Relaxed structures: NbMoCo4

In NbMoCo4, every Mo atom was replaced by Ti, Ta or W. Each began in the structure of NbMoCo4, and the atoms and the lattice relaxed within its symmetry.

NbTiCo4 (F-43m), spin-polarized, relaxed in PBEsol (VASP):
{"group": "F-43m", "cell": {"a": 6.59}, "sites": [["Co", "16e", 0.1243, 0.1243, 0.6243], ["Nb", "4a", 0, 0, 0], ["Ti", "4c", 0.25, 0.25, 0.25]]}

NbTaCo4 (F-43m), relaxed in PBEsol (VASP):
{"group": "F-43m", "cell": {"a": 6.636}, "sites": [["Co", "16e", 0.1248, 0.1248, 0.3752], ["Nb", "4a", 0, 0, 0], ["Ta", "4d", 0.25, 0.25, 0.75]]}
